Relaxed structures: MgTiO3

In MgTiO3, one Mg atom in 14 was replaced by Ca, Sr or Ba. All runs used one cell of 70 atoms, in which the atoms and the lattice relaxed.

MgTiO3 (R-3), relaxed in r2SCAN+SOC:
{"group": "R-3", "cell": {"a": 5.054, "c": 13.879}, "sites": [["Mg", "6c", 0, 0, 0.1454], ["O", "18f", 0.0176, 0.3716, 0.92], ["Ti", "6c", 0, 0, 0.356]]}

MgTiO3 (R-3), relaxed in PBEsol0:
{"group": "R-3", "cell": {"a": 5.011, "c": 13.75}, "sites": [["Mg", "6c", 0, 0, 0.1447], ["O", "18f", 0.018, 0.3732, 0.9204], ["Ti", "6c", 0, 0, 0.355]]}

Ca substituting for Mg in MgTiO3 (R-3), 1 in 14, relaxed in HSE06:
{"group": "R3", "cell": {"a": 13.397, "c": 13.935}, "sites": [["Ca", "3a", 0, 0, 0.1358], ["Mg", "3a", 0, 0, 0.8535], ["Mg", "9b", 0.0485, 0.2387, 0.8105], ["Mg", "9b", 0.0487, 0.2386, 0.5223], ["Mg", "9b", 0.1397, 0.7141, 0.8555], ["Mg", "9b", 0.1434, 0.7154, 0.1448], ["O", "9b", 0.0014, 0.3469, 0.5875], ["O", "9b", 0.0015, 0.6555, 0.4127], ["O", "9b", 0.0335, 0.559, 0.921], ["O", "9b", 0.036, 0.9072, 0.7455], ["O", "9b", 0.0497, 0.5857, 0.2543], ["O", "9b", 0.0509, 0.8797, 0.0779], ["O", "9b", 0.0598, 0.5692, 0.5842], ["O", "9b", 0.0607, 0.9159, 0.4137], ["O", "9b", 0.1297, 0.3843, 0.0801], ["O", "9b", 0.1329, 0.0391, 0.2587], ["O", "9b", 0.1412, 0.3682, 0.4132], ["O", "9b", 0.1443, 0.0606, 0.5869], ["O", "9b", 0.1534, 0.0464, 0.9222], ["O", "9b", 0.158, 0.3957, 0.7467], ["Ti", "3a", 0, 0, 0.3574], ["Ti", "3a", 0, 0, 0.6439], ["Ti", "9b", 0.0476, 0.2422, 0.0199], ["Ti", "9b", 0.0485, 0.2378, 0.3127], ["Ti", "9b", 0.1412, 0.7125, 0.6441], ["Ti", "9b", 0.1439, 0.7145, 0.3553]]}

Ca substituting for Mg in MgTiO3 (R-3), 1 in 14, relaxed in PBEsol:
{"group": "R3", "cell": {"a": 13.414, "c": 13.916}, "sites": [["Ca", "3a", 0, 0, 0.1352], ["Mg", "3a", 0, 0, 0.8534], ["Mg", "9b", 0.0484, 0.2387, 0.8107], ["Mg", "9b", 0.0487, 0.2386, 0.5222], ["Mg", "9b", 0.1398, 0.7142, 0.8556], ["Mg", "9b", 0.1434, 0.7154, 0.1448], ["O", "9b", 0.0013, 0.6554, 0.4132], ["O", "9b", 0.0015, 0.347, 0.587], ["O", "9b", 0.0333, 0.5591, 0.9206], ["O", "9b", 0.0362, 0.9074, 0.7459], ["O", "9b", 0.0498, 0.5858, 0.254], ["O", "9b", 0.0509, 0.8796, 0.0788], ["O", "9b", 0.0599, 0.5692, 0.5841], ["O", "9b", 0.0608, 0.9158, 0.4138], ["O", "9b", 0.1299, 0.3845, 0.0805], ["O", "9b", 0.1326, 0.0392, 0.258], ["O", "9b", 0.141, 0.368, 0.4135], ["O", "9b", 0.1445, 0.0607, 0.5865], ["O", "9b", 0.1533, 0.0461, 0.9219], ["O", "9b", 0.1582, 0.3956, 0.7472], ["Ti", "3a", 0, 0, 0.3573], ["Ti", "3a", 0, 0, 0.6433], ["Ti", "9b", 0.0477, 0.2421, 0.0204], ["Ti", "9b", 0.0485, 0.2378, 0.3121], ["Ti", "9b", 0.1413, 0.7126, 0.6438], ["Ti", "9b", 0.144, 0.7145, 0.3557]]}

Ca substituting for Mg in MgTiO3 (R-3), 1 in 14, relaxed in r2SCAN:
{"group": "R3", "cell": {"a": 13.427, "c": 13.941}, "sites": [["Ca", "3a", 0, 0, 0.8646], ["Mg", "3a", 0, 0, 0.147], ["Mg", "9b", 0.0474, 0.8064, 0.8117], ["Mg", "9b", 0.0487, 0.8101, 0.5213], ["Mg", "9b", 0.1431, 0.428, 0.8555], ["Mg", "9b", 0.1434, 0.4281, 0.1449], ["O", "9b", 0.0121, 0.6775, 0.92], ["O", "9b", 0.0133, 0.3351, 0.7463], ["O", "9b", 0.0351, 0.4742, 0.9197], ["O", "9b", 0.0397, 0.1332, 0.7419], ["O", "9b", 0.0461, 0.1529, 0.0782], ["O", "9b", 0.0514, 0.4636, 0.2527], ["O", "9b", 0.0603, 0.1445, 0.4136], ["O", "9b", 0.0618, 0.4911, 0.5861], ["O", "9b", 0.1291, 0.0925, 0.2539], ["O", "9b", 0.1311, 0.7478, 0.0794], ["O", "9b", 0.1408, 0.7738, 0.4129], ["O", "9b", 0.1451, 0.0846, 0.586], ["O", "9b", 0.157, 0.7644, 0.7495], ["O", "9b", 0.1712, 0.1204, 0.9215], ["Ti", "3a", 0, 0, 0.3569], ["Ti", "3a", 0, 0, 0.6423], ["Ti", "9b", 0.0458, 0.8078, 0.0233], ["Ti", "9b", 0.0478, 0.8106, 0.3107], ["Ti", "9b", 0.1386, 0.4243, 0.646], ["Ti", "9b", 0.1441, 0.4288, 0.3547]]}

Ca substituting for Mg in MgTiO3 (R-3), 1 in 14, relaxed in r2SCAN+SOC:
{"group": "R3", "cell": {"a": 13.427, "c": 13.941}, "sites": [["Ca", "3a", 0, 0, 0.8646], ["Mg", "3a", 0, 0, 0.147], ["Mg", "9b", 0.0474, 0.8064, 0.8117], ["Mg", "9b", 0.0487, 0.8101, 0.5213], ["Mg", "9b", 0.1431, 0.428, 0.8555], ["Mg", "9b", 0.1434, 0.4281, 0.1449], ["O", "9b", 0.0121, 0.6775, 0.92], ["O", "9b", 0.0133, 0.3351, 0.7463], ["O", "9b", 0.0351, 0.4742, 0.9197], ["O", "9b", 0.0397, 0.1332, 0.7419], ["O", "9b", 0.0461, 0.1528, 0.0782], ["O", "9b", 0.0514, 0.4636, 0.2527], ["O", "9b", 0.0603, 0.1445, 0.4136], ["O", "9b", 0.0618, 0.4911, 0.5861], ["O", "9b", 0.1291, 0.0925, 0.2539], ["O", "9b", 0.1311, 0.7478, 0.0794], ["O", "9b", 0.1408, 0.7738, 0.4129], ["O", "9b", 0.1451, 0.0846, 0.586], ["O", "9b", 0.157, 0.7644, 0.7495], ["O", "9b", 0.1712, 0.1204, 0.9215], ["Ti", "3a", 0, 0, 0.3569], ["Ti", "3a", 0, 0, 0.6423], ["Ti", "9b", 0.0458, 0.8078, 0.0233], ["Ti", "9b", 0.0478, 0.8106, 0.3106], ["Ti", "9b", 0.1386, 0.4243, 0.646], ["Ti", "9b", 0.1441, 0.4288, 0.3548]]}

Ca substituting for Mg in MgTiO3 (R-3), 1 in 14, relaxed in PBEsol0:
{"group": "R3", "cell": {"a": 13.312, "c": 13.812}, "sites": [["Ca", "3a", 0, 0, 0.8648], ["Mg", "3a", 0, 0, 0.1463], ["Mg", "9b", 0.0475, 0.8064, 0.8109], ["Mg", "9b", 0.0488, 0.81, 0.5221], ["Mg", "9b", 0.1431, 0.4279, 0.8562], ["Mg", "9b", 0.1434, 0.4281, 0.1443], ["O", "9b", 0.0128, 0.6782, 0.9206], ["O", "9b", 0.0137, 0.3349, 0.7461], ["O", "9b", 0.0346, 0.4743, 0.9201], ["O", "9b", 0.0391, 0.1325, 0.7415], ["O", "9b", 0.046, 0.1533, 0.0776], ["O", "9b", 0.0512, 0.463, 0.2533], ["O", "9b", 0.0609, 0.1445, 0.4132], ["O", "9b", 0.0624, 0.4917, 0.5866], ["O", "9b", 0.1286, 0.0925, 0.2544], ["O", "9b", 0.1306, 0.7474, 0.0791], ["O", "9b", 0.1409, 0.7744, 0.4124], ["O", "9b", 0.1451, 0.0841, 0.5864], ["O", "9b", 0.1575, 0.7642, 0.749], ["O", "9b", 0.1716, 0.1206, 0.9215], ["Ti", "3a", 0, 0, 0.3559], ["Ti", "3a", 0, 0, 0.6431], ["Ti", "9b", 0.046, 0.8078, 0.0221], ["Ti", "9b", 0.048, 0.8107, 0.3117], ["Ti", "9b", 0.139, 0.4246, 0.647], ["Ti", "9b", 0.144, 0.4289, 0.3538]]}

Sr substituting for Mg in MgTiO3 (R-3), 1 in 14, relaxed in HSE06:
{"group": "R3", "cell": {"a": 13.435, "c": 13.952}, "sites": [["Mg", "3a", 0, 0, 0.8527], ["Mg", "9b", 0.0492, 0.2388, 0.5224], ["Mg", "9b", 0.0498, 0.2396, 0.8099], ["Mg", "9b", 0.1383, 0.7137, 0.8562], ["Mg", "9b", 0.1436, 0.7161, 0.1445], ["O", "9b", 0.0013, 0.3469, 0.5877], ["O", "9b", 0.0044, 0.6572, 0.4129], ["O", "9b", 0.0328, 0.5586, 0.9216], ["O", "9b", 0.0363, 0.9078, 0.7454], ["O", "9b", 0.0497, 0.5857, 0.2546], ["O", "9b", 0.0552, 0.872, 0.0785], ["O", "9b", 0.0599, 0.5689, 0.5829], ["O", "9b", 0.06, 0.9152, 0.4132], ["O", "9b", 0.1292, 0.3862, 0.0802], ["O", "9b", 0.1337, 0.0395, 0.2598], ["O", "9b", 0.1413, 0.3693, 0.4137], ["O", "9b", 0.1439, 0.0601, 0.5866], ["O", "9b", 0.1511, 0.0464, 0.9255], ["O", "9b", 0.1593, 0.3978, 0.7473], ["Sr", "3a", 0, 0, 0.1235], ["Ti", "3a", 0, 0, 0.3567], ["Ti", "3a", 0, 0, 0.6433], ["Ti", "9b", 0.048, 0.2448, 0.019], ["Ti", "9b", 0.0489, 0.2371, 0.3131], ["Ti", "9b", 0.1395, 0.7116, 0.6442], ["Ti", "9b", 0.1453, 0.7153, 0.3554]]}

Sr substituting for Mg in MgTiO3 (R-3), 1 in 14, relaxed in PBEsol:
{"group": "R3", "cell": {"a": 13.452, "c": 13.928}, "sites": [["Mg", "3a", 0, 0, 0.8525], ["Mg", "9b", 0.0493, 0.2388, 0.5222], ["Mg", "9b", 0.0496, 0.2396, 0.8101], ["Mg", "9b", 0.1385, 0.7138, 0.8564], ["Mg", "9b", 0.1436, 0.7161, 0.1446], ["O", "9b", 0.0013, 0.3469, 0.5871], ["O", "9b", 0.0043, 0.6571, 0.4136], ["O", "9b", 0.0325, 0.5587, 0.9212], ["O", "9b", 0.0366, 0.9081, 0.7457], ["O", "9b", 0.0498, 0.5859, 0.2543], ["O", "9b", 0.0554, 0.8717, 0.0795], ["O", "9b", 0.0601, 0.915, 0.4133], ["O", "9b", 0.0602, 0.5689, 0.5828], ["O", "9b", 0.1294, 0.3866, 0.0806], ["O", "9b", 0.1334, 0.0396, 0.2588], ["O", "9b", 0.141, 0.3691, 0.4141], ["O", "9b", 0.1441, 0.0602, 0.5861], ["O", "9b", 0.1509, 0.046, 0.9253], ["O", "9b", 0.1596, 0.3979, 0.7479], ["Sr", "3a", 0, 0, 0.1223], ["Ti", "3a", 0, 0, 0.3564], ["Ti", "3a", 0, 0, 0.6427], ["Ti", "9b", 0.0481, 0.2449, 0.0196], ["Ti", "9b", 0.0489, 0.2371, 0.3124], ["Ti", "9b", 0.1397, 0.7118, 0.644], ["Ti", "9b", 0.1454, 0.7153, 0.3559]]}

Sr substituting for Mg in MgTiO3 (R-3), 1 in 14, relaxed in r2SCAN:
{"group": "R3", "cell": {"a": 13.468, "c": 13.952}, "sites": [["Mg", "3a", 0, 0, 0.1477], ["Mg", "9b", 0.047, 0.805, 0.8109], ["Mg", "9b", 0.0493, 0.8103, 0.5216], ["Mg", "9b", 0.1434, 0.4271, 0.8561], ["Mg", "9b", 0.1438, 0.4278, 0.1448], ["O", "9b", 0.0133, 0.3349, 0.7462], ["O", "9b", 0.0134, 0.6757, 0.9197], ["O", "9b", 0.0362, 0.4743, 0.919], ["O", "9b", 0.04, 0.1339, 0.7411], ["O", "9b", 0.046, 0.1505, 0.0747], ["O", "9b", 0.0535, 0.4632, 0.2526], ["O", "9b", 0.0598, 0.1442, 0.4139], ["O", "9b", 0.0641, 0.4925, 0.5853], ["O", "9b", 0.1287, 0.0918, 0.254], ["O", "9b", 0.1312, 0.7478, 0.0792], ["O", "9b", 0.1404, 0.7743, 0.4122], ["O", "9b", 0.1451, 0.0853, 0.5866], ["O", "9b", 0.1574, 0.7646, 0.7509], ["O", "9b", 0.1838, 0.1285, 0.9209], ["Sr", "3a", 0, 0, 0.8781], ["Ti", "3a", 0, 0, 0.3574], ["Ti", "3a", 0, 0, 0.6433], ["Ti", "9b", 0.0449, 0.8061, 0.0231], ["Ti", "9b", 0.0486, 0.8121, 0.3104], ["Ti", "9b", 0.1361, 0.4214, 0.6468], ["Ti", "9b", 0.1453, 0.4296, 0.3544]]}

Sr substituting for Mg in MgTiO3 (R-3), 1 in 14, relaxed in r2SCAN+SOC:
{"group": "R3", "cell": {"a": 13.468, "c": 13.952}, "sites": [["Mg", "3a", 0, 0, 0.1477], ["Mg", "9b", 0.047, 0.805, 0.8109], ["Mg", "9b", 0.0493, 0.8103, 0.5216], ["Mg", "9b", 0.1434, 0.4271, 0.8561], ["Mg", "9b", 0.1438, 0.4278, 0.1448], ["O", "9b", 0.0133, 0.3349, 0.7462], ["O", "9b", 0.0134, 0.6757, 0.9197], ["O", "9b", 0.0362, 0.4743, 0.919], ["O", "9b", 0.04, 0.1339, 0.7412], ["O", "9b", 0.046, 0.1505, 0.0747], ["O", "9b", 0.0535, 0.4632, 0.2527], ["O", "9b", 0.0598, 0.1442, 0.4139], ["O", "9b", 0.0641, 0.4925, 0.5853], ["O", "9b", 0.1287, 0.0918, 0.254], ["O", "9b", 0.1312, 0.7478, 0.0792], ["O", "9b", 0.1404, 0.7743, 0.4122], ["O", "9b", 0.1451, 0.0853, 0.5866], ["O", "9b", 0.1574, 0.7646, 0.7509], ["O", "9b", 0.1839, 0.1285, 0.9209], ["Sr", "3a", 0, 0, 0.8782], ["Ti", "3a", 0, 0, 0.3574], ["Ti", "3a", 0, 0, 0.6433], ["Ti", "9b", 0.0449, 0.8061, 0.0231], ["Ti", "9b", 0.0487, 0.8121, 0.3104], ["Ti", "9b", 0.1361, 0.4214, 0.6468], ["Ti", "9b", 0.1453, 0.4296, 0.3544]]}

Sr substituting for Mg in MgTiO3 (R-3), 1 in 14, relaxed in PBEsol0:
{"group": "R3", "cell": {"a": 13.35, "c": 13.824}, "sites": [["Mg", "3a", 0, 0, 0.8529], ["Mg", "9b", 0.0492, 0.2387, 0.5224], ["Mg", "9b", 0.0497, 0.2397, 0.8098], ["Mg", "9b", 0.1385, 0.7138, 0.8566], ["Mg", "9b", 0.1435, 0.7161, 0.1442], ["O", "9b", 0.0014, 0.347, 0.5873], ["O", "9b", 0.0043, 0.6568, 0.4131], ["O", "9b", 0.0324, 0.5586, 0.9215], ["O", "9b", 0.0364, 0.9082, 0.7454], ["O", "9b", 0.0499, 0.586, 0.2545], ["O", "9b", 0.0554, 0.8716, 0.0793], ["O", "9b", 0.0602, 0.5688, 0.5831], ["O", "9b", 0.0603, 0.9151, 0.4131], ["O", "9b", 0.1292, 0.3864, 0.0801], ["O", "9b", 0.1333, 0.0395, 0.2594], ["O", "9b", 0.141, 0.369, 0.4137], ["O", "9b", 0.1442, 0.0604, 0.5865], ["O", "9b", 0.1509, 0.046, 0.9257], ["O", "9b", 0.1598, 0.398, 0.7474], ["Sr", "3a", 0, 0, 0.1225], ["Ti", "3a", 0, 0, 0.3561], ["Ti", "3a", 0, 0, 0.6435], ["Ti", "9b", 0.0481, 0.2446, 0.0188], ["Ti", "9b", 0.0489, 0.2371, 0.3132], ["Ti", "9b", 0.1395, 0.7118, 0.6448], ["Ti", "9b", 0.1454, 0.7153, 0.3551]]}

Ba substituting for Mg in MgTiO3 (R-3), 1 in 14, relaxed in HSE06:
{"group": "R3", "cell": {"a": 13.473, "c": 13.981}, "sites": [["Ba", "3a", 0, 0, 0.888], ["Mg", "3a", 0, 0, 0.1478], ["Mg", "9b", 0.047, 0.8045, 0.81], ["Mg", "9b", 0.0504, 0.8103, 0.5225], ["Mg", "9b", 0.1437, 0.4261, 0.8577], ["Mg", "9b", 0.1441, 0.4276, 0.1441], ["O", "9b", 0.0133, 0.3343, 0.7454], ["O", "9b", 0.0153, 0.6748, 0.9202], ["O", "9b", 0.037, 0.4748, 0.9191], ["O", "9b", 0.0401, 0.1346, 0.7383], ["O", "9b", 0.047, 0.1499, 0.072], ["O", "9b", 0.0543, 0.4615, 0.2528], ["O", "9b", 0.0596, 0.1437, 0.4135], ["O", "9b", 0.0658, 0.4935, 0.5858], ["O", "9b", 0.1281, 0.0916, 0.2549], ["O", "9b", 0.1305, 0.7473, 0.0788], ["O", "9b", 0.1406, 0.7748, 0.4112], ["O", "9b", 0.1449, 0.0856, 0.5867], ["O", "9b", 0.1582, 0.7648, 0.7518], ["O", "9b", 0.1939, 0.1348, 0.9215], ["Ti", "3a", 0, 0, 0.3571], ["Ti", "3a", 0, 0, 0.6432], ["Ti", "9b", 0.044, 0.8043, 0.0226], ["Ti", "9b", 0.0493, 0.8134, 0.3112], ["Ti", "9b", 0.1342, 0.4194, 0.6485], ["Ti", "9b", 0.1463, 0.4301, 0.3528]]}

Ba substituting for Mg in MgTiO3 (R-3), 1 in 14, relaxed in PBEsol:
{"group": "R3", "cell": {"a": 13.489, "c": 13.955}, "sites": [["Ba", "3a", 0, 0, 0.1107], ["Mg", "3a", 0, 0, 0.8519], ["Mg", "9b", 0.05, 0.2391, 0.5224], ["Mg", "9b", 0.0506, 0.2405, 0.8093], ["Mg", "9b", 0.1381, 0.7138, 0.857], ["Mg", "9b", 0.1436, 0.7171, 0.1442], ["O", "9b", 0.0009, 0.3466, 0.5872], ["O", "9b", 0.0071, 0.6583, 0.4139], ["O", "9b", 0.0321, 0.5587, 0.9218], ["O", "9b", 0.0369, 0.9088, 0.7454], ["O", "9b", 0.05, 0.5862, 0.2542], ["O", "9b", 0.0593, 0.9141, 0.4132], ["O", "9b", 0.0593, 0.8651, 0.0796], ["O", "9b", 0.0604, 0.5685, 0.5816], ["O", "9b", 0.1285, 0.3881, 0.0809], ["O", "9b", 0.1343, 0.0401, 0.2606], ["O", "9b", 0.1412, 0.3701, 0.4146], ["O", "9b", 0.1439, 0.0598, 0.5859], ["O", "9b", 0.1497, 0.0466, 0.9278], ["O", "9b", 0.1605, 0.3993, 0.7481], ["Ti", "3a", 0, 0, 0.3565], ["Ti", "3a", 0, 0, 0.6422], ["Ti", "9b", 0.0482, 0.2474, 0.0186], ["Ti", "9b", 0.0496, 0.2366, 0.3132], ["Ti", "9b", 0.1378, 0.7109, 0.644], ["Ti", "9b", 0.1468, 0.7159, 0.3559]]}

Ba substituting for Mg in MgTiO3 (R-3), 1 in 14, relaxed in r2SCAN:
{"group": "R3", "cell": {"a": 13.507, "c": 13.984}, "sites": [["Ba", "3a", 0, 0, 0.1106], ["Mg", "3a", 0, 0, 0.8516], ["Mg", "9b", 0.0499, 0.2391, 0.5221], ["Mg", "9b", 0.0507, 0.2403, 0.8098], ["Mg", "9b", 0.1378, 0.7137, 0.8563], ["Mg", "9b", 0.1437, 0.7169, 0.1448], ["O", "9b", 0.0011, 0.3464, 0.5874], ["O", "9b", 0.0073, 0.659, 0.4139], ["O", "9b", 0.0325, 0.5591, 0.9217], ["O", "9b", 0.0372, 0.9088, 0.7456], ["O", "9b", 0.0503, 0.5859, 0.2542], ["O", "9b", 0.0591, 0.9139, 0.4135], ["O", "9b", 0.0592, 0.8648, 0.079], ["O", "9b", 0.0596, 0.5683, 0.5812], ["O", "9b", 0.1288, 0.3882, 0.0811], ["O", "9b", 0.135, 0.0406, 0.261], ["O", "9b", 0.1411, 0.3704, 0.4147], ["O", "9b", 0.1439, 0.0594, 0.5859], ["O", "9b", 0.1495, 0.0467, 0.9275], ["O", "9b", 0.16, 0.3988, 0.7482], ["Ti", "3a", 0, 0, 0.357], ["Ti", "3a", 0, 0, 0.6421], ["Ti", "9b", 0.0482, 0.2478, 0.0189], ["Ti", "9b", 0.0497, 0.2366, 0.3131], ["Ti", "9b", 0.1376, 0.7108, 0.6434], ["Ti", "9b", 0.1469, 0.7159, 0.3563]]}

Ba substituting for Mg in MgTiO3 (R-3), 1 in 14, relaxed in r2SCAN+SOC:
{"group": "R3", "cell": {"a": 13.507, "c": 13.984}, "sites": [["Ba", "3a", 0, 0, 0.8893], ["Mg", "3a", 0, 0, 0.1484], ["Mg", "9b", 0.047, 0.8045, 0.8104], ["Mg", "9b", 0.0503, 0.8103, 0.5219], ["Mg", "9b", 0.1436, 0.4263, 0.8569], ["Mg", "9b", 0.1441, 0.4276, 0.1445], ["O", "9b", 0.0131, 0.3344, 0.7459], ["O", "9b", 0.0149, 0.6743, 0.9194], ["O", "9b", 0.0371, 0.4745, 0.9186], ["O", "9b", 0.0407, 0.135, 0.739], ["O", "9b", 0.0467, 0.1496, 0.0726], ["O", "9b", 0.0549, 0.4622, 0.2522], ["O", "9b", 0.0594, 0.1439, 0.4141], ["O", "9b", 0.0654, 0.4933, 0.5852], ["O", "9b", 0.1283, 0.0912, 0.2544], ["O", "9b", 0.1311, 0.7475, 0.0792], ["O", "9b", 0.1401, 0.7743, 0.4117], ["O", "9b", 0.1452, 0.0861, 0.5865], ["O", "9b", 0.1579, 0.765, 0.7521], ["O", "9b", 0.1943, 0.1352, 0.921], ["Ti", "3a", 0, 0, 0.3579], ["Ti", "3a", 0, 0, 0.643], ["Ti", "9b", 0.0441, 0.8043, 0.0233], ["Ti", "9b", 0.0493, 0.8135, 0.3104], ["Ti", "9b", 0.1338, 0.4189, 0.6477], ["Ti", "9b", 0.1464, 0.4301, 0.3536]]}

Ba substituting for Mg in MgTiO3 (R-3), 1 in 14, relaxed in PBEsol0:
{"group": "R3", "cell": {"a": 13.387, "c": 13.855}, "sites": [["Ba", "3a", 0, 0, 0.1113], ["Mg", "3a", 0, 0, 0.8522], ["Mg", "9b", 0.0498, 0.239, 0.5225], ["Mg", "9b", 0.0508, 0.2406, 0.809], ["Mg", "9b", 0.138, 0.7138, 0.8571], ["Mg", "9b", 0.1434, 0.7172, 0.1438], ["O", "9b", 0.001, 0.3467, 0.5875], ["O", "9b", 0.0071, 0.658, 0.4133], ["O", "9b", 0.032, 0.5586, 0.9221], ["O", "9b", 0.0367, 0.9089, 0.745], ["O", "9b", 0.0501, 0.5863, 0.2545], ["O", "9b", 0.0594, 0.865, 0.0794], ["O", "9b", 0.0595, 0.9142, 0.4132], ["O", "9b", 0.0604, 0.5684, 0.5818], ["O", "9b", 0.1281, 0.3878, 0.0805], ["O", "9b", 0.1342, 0.0401, 0.2615], ["O", "9b", 0.1412, 0.37, 0.4141], ["O", "9b", 0.1439, 0.06, 0.5862], ["O", "9b", 0.1498, 0.0466, 0.9282], ["O", "9b", 0.1607, 0.3994, 0.7477], ["Ti", "3a", 0, 0, 0.3563], ["Ti", "3a", 0, 0, 0.643], ["Ti", "9b", 0.0483, 0.247, 0.0178], ["Ti", "9b", 0.0495, 0.2366, 0.314], ["Ti", "9b", 0.1376, 0.7111, 0.6448], ["Ti", "9b", 0.1469, 0.716, 0.3551]]}
